Relaxed structures: WRu6Ti5

In WRu6Ti5, every Ru atom was replaced by Cu or Pt. Each began in the structure of WRu6Ti5, and the atoms and the lattice relaxed within its symmetry.

WRu6Ti5 (Cmmm), relaxed in r2SCAN+D3(BJ):
{"group": "Cmmm", "cell": {"a": 4.322, "b": 12.966, "c": 6.109}, "sites": [["Ru", "4l", 0, 0.5, 0.252], ["Ru", "8n", 0, 0.1667, 0.2511], ["Ti", "2d", 0, 0, 0.5], ["Ti", "4i", 0, 0.3336, 0], ["Ti", "4j", 0, 0.3335, 0.5], ["W", "2a", 0, 0, 0]]}

WCu6Ti5 (Cmmm), unstable to distortion according to a learned potential, relaxed in PBEsol:
{"group": "Cmmm", "cell": {"a": 4.246, "b": 12.741, "c": 6.155}, "sites": [["Cu", "4l", 0, 0.5, 0.2938], ["Cu", "8n", 0, 0.1831, 0.2213], ["Ti", "2d", 0, 0, 0.5], ["Ti", "4i", 0, 0.3639, 0], ["Ti", "4j", 0, 0.3267, 0.5], ["W", "2a", 0, 0, 0]]}

WCu6Ti5 (Cmmm), unstable to distortion according to a learned potential, relaxed in r2SCAN+D3(BJ):
{"group": "Cmmm", "cell": {"a": 4.243, "b": 12.746, "c": 6.14}, "sites": [["Cu", "4l", 0, 0.5, 0.2933], ["Cu", "8n", 0, 0.1831, 0.2231], ["Ti", "2d", 0, 0, 0.5], ["Ti", "4i", 0, 0.3629, 0], ["Ti", "4j", 0, 0.3273, 0.5], ["W", "2a", 0, 0, 0]]}

WCu6Ti5 (Cmmm), unstable to distortion according to a learned potential, relaxed in HSE06:
{"group": "Cmmm", "cell": {"a": 4.267, "b": 12.893, "c": 6.224}, "sites": [["Cu", "4l", 0, 0.5, 0.2935], ["Cu", "8n", 0, 0.1827, 0.2245], ["Ti", "2d", 0, 0, 0.5], ["Ti", "4i", 0, 0.3644, 0], ["Ti", "4j", 0, 0.3266, 0.5], ["W", "2a", 0, 0, 0]]}

WPt6Ti5 (Cmmm), relaxed in PBEsol:
{"group": "Cmmm", "cell": {"a": 3.914, "b": 11.703, "c": 7.835}, "sites": [["Pt", "4l", 0, 0.5, 0.2531], ["Pt", "8n", 0, 0.167, 0.2493], ["Ti", "2d", 0, 0, 0.5], ["Ti", "4i", 0, 0.3415, 0], ["Ti", "4j", 0, 0.3334, 0.5], ["W", "2a", 0, 0, 0]]}

WPt6Ti5 (Cmmm), relaxed in r2SCAN+D3(BJ):
{"group": "Cmmm", "cell": {"a": 3.92, "b": 11.725, "c": 7.833}, "sites": [["Pt", "4l", 0, 0.5, 0.2542], ["Pt", "8n", 0, 0.1671, 0.2493], ["Ti", "2d", 0, 0, 0.5], ["Ti", "4i", 0, 0.3421, 0], ["Ti", "4j", 0, 0.3333, 0.5], ["W", "2a", 0, 0, 0]]}

WPt6Ti5 (Cmmm), relaxed in HSE06:
{"group": "Cmmm", "cell": {"a": 3.92, "b": 11.739, "c": 7.874}, "sites": [["Pt", "4l", 0, 0.5, 0.2544], ["Pt", "8n", 0, 0.1669, 0.2498], ["Ti", "2d", 0, 0, 0.5], ["Ti", "4i", 0, 0.343, 0], ["Ti", "4j", 0, 0.3334, 0.5], ["W", "2a", 0, 0, 0]]}

WPt6Ti5 (Cmmm), held on the lattice of WRu6Ti5, relaxed in r2SCAN:
{"group": "Cmmm", "cell": {"a": 4.342, "b": 13.023, "c": 6.14}, "sites": [["Pt", "4l", 0, 0.5, 0.2879], ["Pt", "8n", 0, 0.1802, 0.2312], ["Ti", "2d", 0, 0, 0.5], ["Ti", "4i", 0, 0.36, 0], ["Ti", "4j", 0, 0.33, 0.5], ["W", "2a", 0, 0, 0]]}

WPt6Ti5 (Cmmm), held on the lattice of WRu6Ti5, relaxed in PBEsol:
{"group": "Cmmm", "cell": {"a": 4.317, "b": 12.949, "c": 6.1}, "sites": [["Pt", "4l", 0, 0.5, 0.2868], ["Pt", "8n", 0, 0.18, 0.2308], ["Ti", "2d", 0, 0, 0.5], ["Ti", "4i", 0, 0.3593, 0], ["Ti", "4j", 0, 0.3303, 0.5], ["W", "2a", 0, 0, 0]]}

WPt6Ti5 (Cmmm), held on the lattice of WRu6Ti5, relaxed in r2SCAN+D3(BJ):
{"group": "Cmmm", "cell": {"a": 4.322, "b": 12.968, "c": 6.108}, "sites": [["Pt", "4l", 0, 0.5, 0.2874], ["Pt", "8n", 0, 0.1801, 0.2317], ["Ti", "2d", 0, 0, 0.5], ["Ti", "4i", 0, 0.3596, 0], ["Ti", "4j", 0, 0.3303, 0.5], ["W", "2a", 0, 0, 0]]}

WPt6Ti5 (Cmmm), held on the lattice of WRu6Ti5, relaxed in HSE06:
{"group": "Cmmm", "cell": {"a": 4.326, "b": 12.966, "c": 6.115}, "sites": [["Pt", "4l", 0, 0.5, 0.2891], ["Pt", "8n", 0, 0.1807, 0.2317], ["Ti", "2d", 0, 0, 0.5], ["Ti", "4i", 0, 0.3603, 0], ["Ti", "4j", 0, 0.3301, 0.5], ["W", "2a", 0, 0, 0]]}
